Relaxed structures: InGaPSb

In InGaPSb, every Ga atom was replaced by B or Al. Each began in the structure of InGaPSb, and the atoms and the lattice relaxed within its symmetry.

InGaPSb (Pmm2), relaxed in r2SCAN+D4 (our DFT code):
{"group": "Pmm2", "cell": {"a": 4.206, "b": 4.232, "c": 12.047}, "sites": [["Ga", "1a", 0, 0, 0.0345], ["Ga", "1d", 0.5, 0.5, 0.2413], ["In", "1a", 0, 0, 0.4641], ["In", "1d", 0.5, 0.5, 0.7584], ["P", "1b", 0, 0.5, 0.3434], ["P", "1c", 0.5, 0, 0.1391], ["Sb", "1b", 0, 0.5, 0.9068], ["Sb", "1c", 0.5, 0, 0.6123]]}

InGaPSb (Pmm2), relaxed in HSE12s (our DFT code):
{"group": "Pmm2", "cell": {"a": 4.219, "b": 4.244, "c": 12.079}, "sites": [["Ga", "1a", 0, 0, 0.0336], ["Ga", "1d", 0.5, 0.5, 0.2418], ["In", "1a", 0, 0, 0.4651], ["In", "1d", 0.5, 0.5, 0.7579], ["P", "1b", 0, 0.5, 0.3448], ["P", "1c", 0.5, 0, 0.1387], ["Sb", "1b", 0, 0.5, 0.9055], ["Sb", "1c", 0.5, 0, 0.6126]]}

InGaPSb (Pmm2), relaxed in LDA (CP2K):
{"group": "Pmm2", "cell": {"a": 4.176, "b": 4.203, "c": 11.931}, "sites": [["Ga", "1a", 0, 0, 0.0341], ["Ga", "1d", 0.5, 0.5, 0.2415], ["In", "1a", 0, 0, 0.4646], ["In", "1d", 0.5, 0.5, 0.7582], ["P", "1b", 0, 0.5, 0.3439], ["P", "1c", 0.5, 0, 0.1389], ["Sb", "1b", 0, 0.5, 0.9063], ["Sb", "1c", 0.5, 0, 0.6125]]}

InBPSb (Pmm2), unstable to distortion according to a learned potential, relaxed in r2SCAN (our DFT code):
{"group": "Pmm2", "cell": {"a": 3.236, "b": 3.512, "c": 15.075}, "sites": [["B", "1a", 0, 0, 0.078], ["B", "1d", 0.5, 0.5, 0.224], ["In", "1a", 0, 0, 0.4155], ["In", "1d", 0.5, 0.5, 0.7804], ["P", "1b", 0, 0.5, 0.2959], ["P", "1c", 0.5, 0, 0.1495], ["Sb", "1b", 0, 0.5, 0.9826], ["Sb", "1c", 0.5, 0, 0.5741]]}

InBPSb (Pmm2), unstable to distortion according to a learned potential, relaxed in PBEsol (our DFT code):
{"group": "Pmm2", "cell": {"a": 3.197, "b": 3.446, "c": 14.897}, "sites": [["B", "1a", 0, 0, 0.074], ["B", "1d", 0.5, 0.5, 0.2214], ["In", "1a", 0, 0, 0.4204], ["In", "1d", 0.5, 0.5, 0.7803], ["P", "1b", 0, 0.5, 0.2943], ["P", "1c", 0.5, 0, 0.1463], ["Sb", "1b", 0, 0.5, 0.9769], ["Sb", "1c", 0.5, 0, 0.5864]]}

InBPSb (Pmm2), unstable to distortion according to a learned potential, relaxed in r2SCAN+D4 (our DFT code):
{"group": "Pmm2", "cell": {"a": 3.22, "b": 3.491, "c": 14.986}, "sites": [["B", "1a", 0, 0, 0.0771], ["B", "1d", 0.5, 0.5, 0.2235], ["In", "1a", 0, 0, 0.4164], ["In", "1d", 0.5, 0.5, 0.7805], ["P", "1b", 0, 0.5, 0.2957], ["P", "1c", 0.5, 0, 0.1489], ["Sb", "1b", 0, 0.5, 0.9812], ["Sb", "1c", 0.5, 0, 0.5767]]}

InBPSb (Pmm2), unstable to distortion according to a learned potential, relaxed in HSE12s (our DFT code):
{"group": "Pmm2", "cell": {"a": 3.227, "b": 3.506, "c": 15.018}, "sites": [["B", "1a", 0, 0, 0.0779], ["B", "1d", 0.5, 0.5, 0.2235], ["In", "1a", 0, 0, 0.4146], ["In", "1d", 0.5, 0.5, 0.7824], ["P", "1b", 0, 0.5, 0.2956], ["P", "1c", 0.5, 0, 0.1496], ["Sb", "1b", 0, 0.5, 0.9833], ["Sb", "1c", 0.5, 0, 0.5731]]}

InBPSb (Pmm2), unstable to distortion according to a learned potential, relaxed in HSE06 (our DFT code):
{"group": "Pmm2", "cell": {"a": 3.231, "b": 3.506, "c": 15.031}, "sites": [["B", "1a", 0, 0, 0.0778], ["B", "1d", 0.5, 0.5, 0.2235], ["In", "1a", 0, 0, 0.415], ["In", "1d", 0.5, 0.5, 0.7819], ["P", "1b", 0, 0.5, 0.2957], ["P", "1c", 0.5, 0, 0.1496], ["Sb", "1b", 0, 0.5, 0.983], ["Sb", "1c", 0.5, 0, 0.5734]]}

InBPSb (Pmm2), unstable to distortion according to a learned potential, relaxed in LDA (CP2K):
{"group": "Pmm2", "cell": {"a": 3.179, "b": 3.429, "c": 14.792}, "sites": [["B", "1a", 0, 0, 0.0738], ["B", "1d", 0.5, 0.5, 0.2214], ["In", "1a", 0, 0, 0.4204], ["In", "1d", 0.5, 0.5, 0.7804], ["P", "1b", 0, 0.5, 0.2943], ["P", "1c", 0.5, 0, 0.1463], ["Sb", "1b", 0, 0.5, 0.977], ["Sb", "1c", 0.5, 0, 0.5865]]}

InAlPSb (Pmm2), relaxed in r2SCAN (our DFT code):
{"group": "Pmm2", "cell": {"a": 4.234, "b": 4.266, "c": 12.022}, "sites": [["Al", "1a", 0, 0, 0.036], ["Al", "1d", 0.5, 0.5, 0.2417], ["In", "1a", 0, 0, 0.4635], ["In", "1d", 0.5, 0.5, 0.7581], ["P", "1b", 0, 0.5, 0.3418], ["P", "1c", 0.5, 0, 0.1404], ["Sb", "1b", 0, 0.5, 0.9067], ["Sb", "1c", 0.5, 0, 0.6118]]}

InAlPSb (Pmm2), relaxed in PBEsol (our DFT code):
{"group": "Pmm2", "cell": {"a": 4.226, "b": 4.256, "c": 11.925}, "sites": [["Al", "1a", 0, 0, 0.0368], ["Al", "1d", 0.5, 0.5, 0.2416], ["In", "1a", 0, 0, 0.4629], ["In", "1d", 0.5, 0.5, 0.758], ["P", "1b", 0, 0.5, 0.3416], ["P", "1c", 0.5, 0, 0.1409], ["Sb", "1b", 0, 0.5, 0.9067], ["Sb", "1c", 0.5, 0, 0.6115]]}

InAlPSb (Pmm2), relaxed in r2SCAN+D4 (our DFT code):
{"group": "Pmm2", "cell": {"a": 4.221, "b": 4.253, "c": 11.973}, "sites": [["Al", "1a", 0, 0, 0.0363], ["Al", "1d", 0.5, 0.5, 0.2416], ["In", "1a", 0, 0, 0.4632], ["In", "1d", 0.5, 0.5, 0.7582], ["P", "1b", 0, 0.5, 0.3416], ["P", "1c", 0.5, 0, 0.1405], ["Sb", "1b", 0, 0.5, 0.9069], ["Sb", "1c", 0.5, 0, 0.6117]]}

InAlPSb (Pmm2), relaxed in HSE12s (our DFT code):
{"group": "Pmm2", "cell": {"a": 4.227, "b": 4.258, "c": 11.989}, "sites": [["Al", "1a", 0, 0, 0.0358], ["Al", "1d", 0.5, 0.5, 0.2417], ["In", "1a", 0, 0, 0.4638], ["In", "1d", 0.5, 0.5, 0.758], ["P", "1b", 0, 0.5, 0.3423], ["P", "1c", 0.5, 0, 0.1402], ["Sb", "1b", 0, 0.5, 0.9063], ["Sb", "1c", 0.5, 0, 0.6119]]}

InAlPSb (Pmm2), relaxed in LDA (CP2K):
{"group": "Pmm2", "cell": {"a": 4.196, "b": 4.223, "c": 11.841}, "sites": [["Al", "1a", 0, 0, 0.0357], ["Al", "1d", 0.5, 0.5, 0.2419], ["In", "1a", 0, 0, 0.4639], ["In", "1d", 0.5, 0.5, 0.758], ["P", "1b", 0, 0.5, 0.342], ["P", "1c", 0.5, 0, 0.1404], ["Sb", "1b", 0, 0.5, 0.9063], ["Sb", "1c", 0.5, 0, 0.6118]]}

InAlPSb (Pmm2), held on the lattice of InGaPSb, relaxed in r2SCAN (our DFT code):
{"group": "Pmm2", "cell": {"a": 4.226, "b": 4.251, "c": 12.072}, "sites": [["Al", "1a", 0, 0, 0.0359], ["Al", "1d", 0.5, 0.5, 0.2418], ["In", "1a", 0, 0, 0.4638], ["In", "1d", 0.5, 0.5, 0.7582], ["P", "1b", 0, 0.5, 0.342], ["P", "1c", 0.5, 0, 0.1402], ["Sb", "1b", 0, 0.5, 0.9064], ["Sb", "1c", 0.5, 0, 0.6118]]}

InAlPSb (Pmm2), held on the lattice of InGaPSb, relaxed in PBEsol (our DFT code):
{"group": "Pmm2", "cell": {"a": 4.202, "b": 4.243, "c": 12.02}, "sites": [["Al", "1a", 0, 0, 0.0362], ["Al", "1d", 0.5, 0.5, 0.2417], ["In", "1a", 0, 0, 0.4632], ["In", "1d", 0.5, 0.5, 0.7578], ["P", "1b", 0, 0.5, 0.3422], ["P", "1c", 0.5, 0, 0.1407], ["Sb", "1b", 0, 0.5, 0.9064], ["Sb", "1c", 0.5, 0, 0.6118]]}

InAlPSb (Pmm2), held on the lattice of InGaPSb, relaxed in r2SCAN+D4 (our DFT code):
{"group": "Pmm2", "cell": {"a": 4.209, "b": 4.235, "c": 12.025}, "sites": [["Al", "1a", 0, 0, 0.0361], ["Al", "1d", 0.5, 0.5, 0.2417], ["In", "1a", 0, 0, 0.4635], ["In", "1d", 0.5, 0.5, 0.7582], ["P", "1b", 0, 0.5, 0.3418], ["P", "1c", 0.5, 0, 0.1403], ["Sb", "1b", 0, 0.5, 0.9067], ["Sb", "1c", 0.5, 0, 0.6117]]}

InAlPSb (Pmm2), held on the lattice of InGaPSb, relaxed in HSE12s (our DFT code):
{"group": "Pmm2", "cell": {"a": 4.222, "b": 4.247, "c": 12.06}, "sites": [["Al", "1a", 0, 0, 0.0355], ["Al", "1d", 0.5, 0.5, 0.2418], ["In", "1a", 0, 0, 0.4642], ["In", "1d", 0.5, 0.5, 0.758], ["P", "1b", 0, 0.5, 0.3426], ["P", "1c", 0.5, 0, 0.14], ["Sb", "1b", 0, 0.5, 0.906], ["Sb", "1c", 0.5, 0, 0.6119]]}

InAlPSb (Pmm2), held on the lattice of InGaPSb, relaxed in HSE06 (our DFT code):
{"group": "Pmm2", "cell": {"a": 4.226, "b": 4.251, "c": 12.07}, "sites": [["Al", "1a", 0, 0, 0.0356], ["Al", "1d", 0.5, 0.5, 0.2417], ["In", "1a", 0, 0, 0.4641], ["In", "1d", 0.5, 0.5, 0.7581], ["P", "1b", 0, 0.5, 0.3425], ["P", "1c", 0.5, 0, 0.14], ["Sb", "1b", 0, 0.5, 0.9061], ["Sb", "1c", 0.5, 0, 0.6119]]}

InAlPSb (Pmm2), held on the lattice of InGaPSb, relaxed in LDA (CP2K):
{"group": "Pmm2", "cell": {"a": 4.174, "b": 4.213, "c": 11.918}, "sites": [["Al", "1a", 0, 0, 0.0352], ["Al", "1d", 0.5, 0.5, 0.2419], ["In", "1a", 0, 0, 0.4641], ["In", "1d", 0.5, 0.5, 0.7578], ["P", "1b", 0, 0.5, 0.3425], ["P", "1c", 0.5, 0, 0.1403], ["Sb", "1b", 0, 0.5, 0.9062], ["Sb", "1c", 0.5, 0, 0.6121]]}
